Relaxed structures: RhCu6

In RhCu6, every Rh atom was replaced by Ag or Ir. Each began in the structure of RhCu6, and the atoms and the lattice relaxed within its symmetry.

RhCu6 (R-3m), unstable to distortion according to a learned potential, relaxed in PBEsol (VASP):
{"group": "R-3m", "cell": {"a": 4.052, "c": 17.408}, "sites": [["Cu", "6c", 0, 0, 0.1441], ["Cu", "6c", 0, 0, 0.2817], ["Cu", "6c", 0, 0, 0.4267], ["Rh", "3a", 0, 0, 0]]}

RhCu6 (R-3m), unstable to distortion according to a learned potential, relaxed in BEEF-vdW (VASP):
{"group": "R-3m", "cell": {"a": 4.156, "c": 17.851}, "sites": [["Cu", "6c", 0, 0, 0.1438], ["Cu", "6c", 0, 0, 0.2818], ["Cu", "6c", 0, 0, 0.4264], ["Rh", "3a", 0, 0, 0]]}

RhCu6 (R-3m), unstable to distortion according to a learned potential, relaxed in LDA (SIESTA):
{"group": "R-3m", "cell": {"a": 3.999, "c": 17.173}, "sites": [["Cu", "6c", 0, 0, 0.1445], ["Cu", "6c", 0, 0, 0.2822], ["Cu", "6c", 0, 0, 0.4278], ["Rh", "3a", 0, 0, 0]]}

AgCu6 (R-3m), unstable to distortion according to a learned potential, relaxed in PBEsol (VASP):
{"group": "R-3m", "cell": {"a": 4.092, "c": 17.679}, "sites": [["Ag", "3a", 0, 0, 0], ["Cu", "6c", 0, 0, 0.1452], ["Cu", "6c", 0, 0, 0.2811], ["Cu", "6c", 0, 0, 0.4297]]}

AgCu6 (R-3m), unstable to distortion according to a learned potential, relaxed in BEEF-vdW (VASP):
{"group": "R-3m", "cell": {"a": 4.21, "c": 18.21}, "sites": [["Ag", "3a", 0, 0, 0], ["Cu", "6c", 0, 0, 0.1452], ["Cu", "6c", 0, 0, 0.2807], ["Cu", "6c", 0, 0, 0.4299]]}

AgCu6 (R-3m), unstable to distortion according to a learned potential, relaxed in LDA (SIESTA):
{"group": "R-3m", "cell": {"a": 4.036, "c": 17.432}, "sites": [["Ag", "3a", 0, 0, 0], ["Cu", "6c", 0, 0, 0.1455], ["Cu", "6c", 0, 0, 0.2813], ["Cu", "6c", 0, 0, 0.43]]}

IrCu6 (R-3m), relaxed in r2SCAN (VASP):
{"group": "R-3m", "cell": {"a": 4.08, "c": 17.512}, "sites": [["Cu", "6c", 0, 0, 0.1436], ["Cu", "6c", 0, 0, 0.2807], ["Cu", "6c", 0, 0, 0.4258], ["Ir", "3a", 0, 0, 0]]}

IrCu6 (R-3m), relaxed in PBEsol (VASP):
{"group": "R-3m", "cell": {"a": 4.063, "c": 17.447}, "sites": [["Cu", "6c", 0, 0, 0.1436], ["Cu", "6c", 0, 0, 0.2808], ["Cu", "6c", 0, 0, 0.4256], ["Ir", "3a", 0, 0, 0]]}

IrCu6 (R-3m), relaxed in BEEF-vdW (VASP):
{"group": "R-3m", "cell": {"a": 4.161, "c": 17.859}, "sites": [["Cu", "6c", 0, 0, 0.1431], ["Cu", "6c", 0, 0, 0.281], ["Cu", "6c", 0, 0, 0.425], ["Ir", "3a", 0, 0, 0]]}

IrCu6 (R-3m), relaxed in LDA (SIESTA):
{"group": "R-3m", "cell": {"a": 4.013, "c": 17.248}, "sites": [["Cu", "6c", 0, 0, 0.1441], ["Cu", "6c", 0, 0, 0.2811], ["Cu", "6c", 0, 0, 0.4266], ["Ir", "3a", 0, 0, 0]]}
